Relaxed structures: Ti2NbN3

Films of Ti2NbN3 with (001) faces were cut to different thicknesses. Each has the bulk's composition, and bare surfaces. The in-plane lattice was held at the bulk's, and all atoms relaxed.

Ti2NbN3 (I4/mmm), relaxed in LDA (VASP):
{"group": "I4/mmm", "cell": {"a": 3.019, "c": 12.743}, "sites": [["N", "2b", 0, 0, 0.5], ["N", "4e", 0, 0, 0.1703], ["Nb", "2a", 0, 0, 0], ["Ti", "4e", 0, 0, 0.3314]]}

The (001) surface of Ti2NbN3 (I4/mmm), 6.4 Å film, relaxed in PBEsol (GPAW):
6
Lattice="3.0236 0 0 0 3.0236 0 0 0 17.3358" pbc="T T F"
N 1.512 1.512 6.432
Ti 0 0 6.662
N 0 0 8.668
Nb 1.512 1.512 8.668
Ti 0 0 10.673
N 1.512 1.512 10.903

The (001) surface of Ti2NbN3 (I4/mmm), 6.4 Å film, relaxed in LDA (VASP):
6
Lattice="3.0189 0 0 0 3.0189 0 0 0 17.3358" pbc="T T F"
N 1.509 1.509 6.438
Ti 0 0 6.666
N 0 0 8.668
Nb 1.509 1.509 8.668
Ti 0 0 10.67
N 1.509 1.509 10.898

The (001) surface of Ti2NbN3 (I4/mmm), 12.8 Å film, relaxed in PBEsol (GPAW):
12
Lattice="3.0236 0 0 0 3.0236 0 0 0 23.7255" pbc="T T F"
N 1.512 1.512 6.439
Ti 0 0 6.647
N 0 0 8.655
Nb 1.512 1.512 8.673
Ti 0 0 10.781
N 1.512 1.512 10.861
N 0 0 12.865
Ti 1.512 1.512 12.944
Nb 0 0 15.052
N 1.512 1.512 15.07
Ti 1.512 1.512 17.079
N 0 0 17.287

The (001) surface of Ti2NbN3 (I4/mmm), 12.8 Å film, relaxed in LDA (VASP):
12
Lattice="3.0189 0 0 0 3.0189 0 0 0 23.7255" pbc="T T F"
N 1.509 1.509 6.461
Ti 0 0 6.667
N 0 0 8.658
Nb 1.509 1.509 8.697
Ti 0 0 10.785
N 1.509 1.509 10.882
N 0 0 12.844
Ti 1.509 1.509 12.94
Nb 0 0 15.029
N 1.509 1.509 15.068
Ti 1.509 1.509 17.058
N 0 0 17.264

The (001) surface of Ti2NbN3 (I4/mmm), 19.2 Å film, relaxed in PBEsol (GPAW):
18
Lattice="3.0236 0 0 0 3.0236 0 0 0 30.1153" pbc="T T F"
N 1.512 1.512 6.408
Ti 0 0 6.617
Nb 1.512 1.512 8.63
N 0 0 8.654
Ti 0 0 10.824
N 1.512 1.512 10.814
N 0 0 12.891
Ti 1.512 1.512 12.894
Nb 0 0 15.058
N 1.512 1.512 15.058
N 0 0 17.225
Ti 1.512 1.512 17.222
Ti 0 0 19.291
N 1.512 1.512 19.301
N 0 0 21.461
Nb 1.512 1.512 21.486
Ti 0 0 23.499
N 1.512 1.512 23.708

The (001) surface of Ti2NbN3 (I4/mmm), 19.2 Å film, relaxed in LDA (VASP):
18
Lattice="3.0189 0 0 0 3.0189 0 0 0 30.1153" pbc="T T F"
N 1.509 1.509 6.44
Ti 0 0 6.644
N 0 0 8.671
Nb 1.509 1.509 8.658
Ti 0 0 10.842
N 1.509 1.509 10.843
N 0 0 12.885
Ti 1.509 1.509 12.898
Nb 0 0 15.058
N 1.509 1.509 15.058
N 0 0 17.23
Ti 1.509 1.509 17.218
Ti 0 0 19.273
N 1.509 1.509 19.272
N 0 0 21.444
Nb 1.509 1.509 21.457
Ti 0 0 23.471
N 1.509 1.509 23.676
